Relaxed structures: ScPb2NbO6

In ScPb2NbO6, every Nb atom was replaced by Ta or Bi. Each began in the structure of ScPb2NbO6, and the atoms and the lattice relaxed within its symmetry.

ScPb2TaO6 (Pmm2), relaxed in r2SCAN (VASP):
{"group": "Pmm2", "cell": {"a": 4.024, "b": 8.14, "c": 4.218}, "sites": [["O", "1a", 0, 0, 0.5103], ["O", "1b", 0, 0.5, 0.493], ["O", "1c", 0.5, 0, 0.9655], ["O", "1d", 0.5, 0.5, 0.9924], ["O", "2h", 0.5, 0.2619, 0.5094], ["Pb", "2g", 0, 0.2223, 0.8842], ["Sc", "1c", 0.5, 0, 0.4397], ["Ta", "1d", 0.5, 0.5, 0.4314]]}

ScPb2BiO6 (Pmm2), unstable to distortion according to a learned potential, relaxed in PBEsol (VASP):
{"group": "Pmm2", "cell": {"a": 4.134, "b": 8.26, "c": 4.234}, "sites": [["Bi", "1d", 0.5, 0.5, 0.4549], ["O", "1a", 0, 0, 0.4984], ["O", "1b", 0, 0.5, 0.5401], ["O", "1c", 0.5, 0, 0.9555], ["O", "1d", 0.5, 0.5, 0.9718], ["O", "2h", 0.5, 0.2505, 0.5112], ["Pb", "2g", 0, 0.217, 0.8746], ["Sc", "1c", 0.5, 0, 0.4274]]}

ScPb2BiO6 (Pmm2), held on the lattice of ScPb2NbO6, relaxed in r2SCAN (VASP):
{"group": "Pmm2", "cell": {"a": 4.018, "b": 8.089, "c": 4.285}, "sites": [["Bi", "1d", 0.5, 0.5, 0.4389], ["O", "1a", 0, 0, 0.5102], ["O", "1b", 0, 0.5, 0.5353], ["O", "1c", 0.5, 0, 0.9596], ["O", "1d", 0.5, 0.5, 0.9661], ["O", "2h", 0.5, 0.2519, 0.5079], ["Pb", "2g", 0, 0.2196, 0.884], ["Sc", "1c", 0.5, 0, 0.4257]]}

ScPb2BiO6 (Pmm2), held on the lattice of ScPb2NbO6, relaxed in PBEsol (VASP):
{"group": "Pmm2", "cell": {"a": 4.002, "b": 8.059, "c": 4.232}, "sites": [["Bi", "1d", 0.5, 0.5, 0.4404], ["O", "1a", 0, 0, 0.5051], ["O", "1b", 0, 0.5, 0.5457], ["O", "1c", 0.5, 0, 0.9545], ["O", "1d", 0.5, 0.5, 0.9635], ["O", "2h", 0.5, 0.2504, 0.5071], ["Pb", "2g", 0, 0.2187, 0.8862], ["Sc", "1c", 0.5, 0, 0.4239]]}
